Relaxed structures: LaAu2ZnAl

Films of LaAu2ZnAl with (100) faces were cut to different thicknesses. Each has the bulk's composition, and bare surfaces. The in-plane lattice was held at the bulk's, and all atoms relaxed.

LaAu2ZnAl (I-4m2), relaxed in r2SCAN:
{"group": "I-4m2", "cell": {"a": 4.324, "c": 11.226}, "sites": [["Al", "2c", 0, 0.5, 0.25], ["Au", "4e", 0, 0, 0.3766], ["La", "2a", 0, 0, 0], ["Zn", "2d", 0, 0.5, 0.75]]}

LaAu2ZnAl (I-4m2), relaxed in PBEsol:
{"group": "I-4m2", "cell": {"a": 4.276, "c": 11.207}, "sites": [["Al", "2c", 0, 0.5, 0.25], ["Au", "4e", 0, 0, 0.3784], ["La", "2a", 0, 0, 0], ["Zn", "2d", 0, 0.5, 0.75]]}

The (100) surface of LaAu2ZnAl (I-4m2), 4.2 Å film, relaxed in r2SCAN:
10
Lattice="11.2271 0 0 0 4.3235 0 0 0 15.0985" pbc="T T F"
Zn 2.813 0 6.398
Al 8.407 0 6.502
Au 1.352 2.162 6.458
Au 9.78 2.162 6.492
La 5.716 2.162 6.801
La 0.103 0 8.298
Au 4.166 0 8.607
Au 6.966 0 8.641
Al 2.794 2.162 8.596
Zn 8.426 2.162 8.701

The (100) surface of LaAu2ZnAl (I-4m2), 4.2 Å film, relaxed in PBEsol:
10
Lattice="11.2041 0 0 0 4.2762 0 0 0 15.0985" pbc="T T F"
Zn 2.811 0 6.445
Au 1.34 2.138 6.417
Al 8.378 0 6.544
Au 9.786 2.138 6.457
La 5.695 2.138 6.876
La 0.093 0 8.223
Au 4.184 0 8.642
Al 2.776 2.138 8.554
Au 6.942 0 8.681
Zn 8.413 2.138 8.653

The (100) surface of LaAu2ZnAl (I-4m2), 6.3 Å film, relaxed in r2SCAN:
15
Lattice="11.2271 0 0 0 4.3235 0 0 0 17.1971" pbc="T T F"
Al 8.448 0 6.36
Au 9.757 2.162 6.426
Zn 2.717 0 6.579
Au 1.296 2.162 6.705
La 5.766 2.162 6.663
Au 4.347 0 8.599
Au 7.085 0 8.599
La 11.078 0 8.599
Al 2.961 2.162 8.599
Zn 8.378 2.162 8.599
Au 1.296 2.162 10.492
La 5.766 2.162 10.534
Zn 2.717 0 10.618
Al 8.448 0 10.837
Au 9.757 2.162 10.771

The (100) surface of LaAu2ZnAl (I-4m2), 6.3 Å film, relaxed in PBEsol:
15
Lattice="11.2041 0 0 0 4.2762 0 0 0 17.1971" pbc="T T F"
Al 8.418 0 6.354
Au 9.75 2.138 6.431
Zn 2.708 0 6.606
Au 1.268 2.138 6.731
La 5.767 2.138 6.686
Au 4.366 0 8.599
Au 7.069 0 8.599
La 11.036 0 8.599
Al 2.959 2.138 8.599
Zn 8.38 2.138 8.599
Au 1.268 2.138 10.466
La 5.767 2.138 10.511
Zn 2.708 0 10.592
Al 8.418 0 10.843
Au 9.75 2.138 10.766

The (100) surface of LaAu2ZnAl (I-4m2), 8.4 Å film, relaxed in r2SCAN:
20
Lattice="11.2271 0 0 0 4.3235 0 0 0 19.2956" pbc="T T F"
Al 8.414 0 6.448
Zn 2.629 0 6.518
Au 9.682 2.162 6.481
Au 1.222 2.162 6.586
La 5.885 2.162 6.658
Au 4.343 0 8.39
Al 2.9 2.162 8.526
La 11.152 0 8.58
Au 7.071 0 8.683
Zn 8.451 2.162 8.813
Zn 2.838 0 10.483
Au 1.457 2.162 10.612
La 5.538 2.162 10.716
Al 8.513 0 10.77
Au 9.956 2.162 10.906
La 0.271 0 12.638
Au 6.836 0 12.71
Au 4.069 0 12.814
Al 2.801 2.162 12.848
Zn 8.242 2.162 12.777

The (100) surface of LaAu2ZnAl (I-4m2), 8.4 Å film, relaxed in PBEsol:
20
Lattice="11.2041 0 0 0 4.2762 0 0 0 19.2956" pbc="T T F"
Al 8.384 0 6.484
Au 9.672 2.138 6.51
Zn 2.606 0 6.551
Au 1.19 2.138 6.608
La 5.893 2.138 6.703
Au 4.358 0 8.387
Al 2.903 2.138 8.507
La 11.118 0 8.587
Au 7.05 0 8.717
Zn 8.449 2.138 8.827
Zn 2.847 0 10.469
Au 1.448 2.138 10.578
La 5.516 2.138 10.709
Al 8.505 0 10.789
Au 9.96 2.138 10.909
La 0.291 0 12.593
Au 6.792 0 12.688
Zn 8.208 2.138 12.744
Au 4.069 0 12.785
Al 2.782 2.138 12.812
